Relaxed structures: Ba2ZrHfO6

In Ba2ZrHfO6, every Ba atom was replaced by Mg, Ca, Ge or Sr. Each began in the structure of Ba2ZrHfO6, and the atoms and the lattice relaxed within its symmetry.

Mg2ZrHfO6 (P4/mmm), unstable to distortion according to a learned potential, relaxed in PBE (VASP):
{"group": "P4/mmm", "cell": {"a": 5.781, "c": 4.087}, "sites": [["Hf", "1c", 0.5, 0.5, 0], ["Mg", "2e", 0, 0.5, 0.5], ["O", "1b", 0, 0, 0.5], ["O", "1d", 0.5, 0.5, 0.5], ["O", "4j", 0.2511, 0.2511, 0], ["Zr", "1a", 0, 0, 0]]}

Ca2ZrHfO6 (P4/mmm), unstable to distortion according to a learned potential, relaxed in PBE (VASP):
{"group": "P4/mmm", "cell": {"a": 5.826, "c": 4.119}, "sites": [["Ca", "2e", 0, 0.5, 0.5], ["Hf", "1c", 0.5, 0.5, 0], ["O", "1b", 0, 0, 0.5], ["O", "1d", 0.5, 0.5, 0.5], ["O", "4j", 0.2511, 0.2511, 0], ["Zr", "1a", 0, 0, 0]]}

Ge2ZrHfO6 (P4/mmm), unstable to distortion according to a learned potential, relaxed in PBE (VASP):
{"group": "P4/mmm", "cell": {"a": 5.818, "c": 4.113}, "sites": [["Ge", "2e", 0, 0.5, 0.5], ["Hf", "1c", 0.5, 0.5, 0], ["O", "1b", 0, 0, 0.5], ["O", "1d", 0.5, 0.5, 0.5], ["O", "4j", 0.2512, 0.2512, 0], ["Zr", "1a", 0, 0, 0]]}

Sr2ZrHfO6 (P4/mmm), unstable to distortion according to a learned potential, relaxed in PBE (VASP):
{"group": "P4/mmm", "cell": {"a": 5.879, "c": 4.156}, "sites": [["Hf", "1c", 0.5, 0.5, 0], ["O", "1b", 0, 0, 0.5], ["O", "1d", 0.5, 0.5, 0.5], ["O", "4j", 0.2512, 0.2512, 0], ["Sr", "2e", 0, 0.5, 0.5], ["Zr", "1a", 0, 0, 0]]}

Sr2ZrHfO6 (P4/mmm), held on the lattice of Ba2ZrHfO6, relaxed in PBE (VASP):
{"group": "P4/mmm", "cell": {"a": 5.955, "c": 4.21}, "sites": [["Hf", "1c", 0.5, 0.5, 0], ["O", "1b", 0, 0, 0.5], ["O", "1d", 0.5, 0.5, 0.5], ["O", "4j", 0.2513, 0.2513, 0], ["Sr", "2e", 0, 0.5, 0.5], ["Zr", "1a", 0, 0, 0]]}
